Relaxed structures: La2CoAg

The crystal structure of La2CoAg was changed from P21/m to R-3m, P2/m, R3m or P4/mmm. The composition was held, and the atoms and the lattice relaxed within each structure's symmetry.

La2CoAg (R-3m), unstable to distortion according to a learned potential, relaxed in PBEsol (VASP):
{"group": "R-3m", "cell": {"a": 3.963, "c": 22.577}, "sites": [["Ag", "3b", 0, 0, 0.5], ["Co", "3a", 0, 0, 0], ["La", "6c", 0, 0, 0.2658]]}

La2CoAg (P2/m), unstable to distortion according to a learned potential, relaxed in PBEsol (VASP):
{"group": "P2/m", "cell": {"a": 3.568, "b": 3.512, "c": 7.446, "beta": 96.64}, "sites": [["Ag", "1f", 0, 0.5, 0.5], ["Co", "1b", 0, 0.5, 0], ["La", "2m", 0.4333, 0, 0.217]]}

La2CoAg (R3m), relaxed in PBEsol (VASP):
{"group": "R3m", "cell": {"a": 3.978, "c": 22.434}, "sites": [["Ag", "3a", 0, 0, 0.4336], ["Co", "3a", 0, 0, 0.5997], ["La", "3a", 0, 0, 0.0007], ["La", "3a", 0, 0, 0.1988]]}

La2CoAg (P4/mmm), unstable to distortion according to a learned potential, relaxed in PBEsol (VASP):
{"group": "P4/mmm", "cell": {"a": 3.494, "c": 7.523}, "sites": [["Ag", "1d", 0.5, 0.5, 0.5], ["Co", "1c", 0.5, 0.5, 0], ["La", "2g", 0, 0, 0.2168]]}
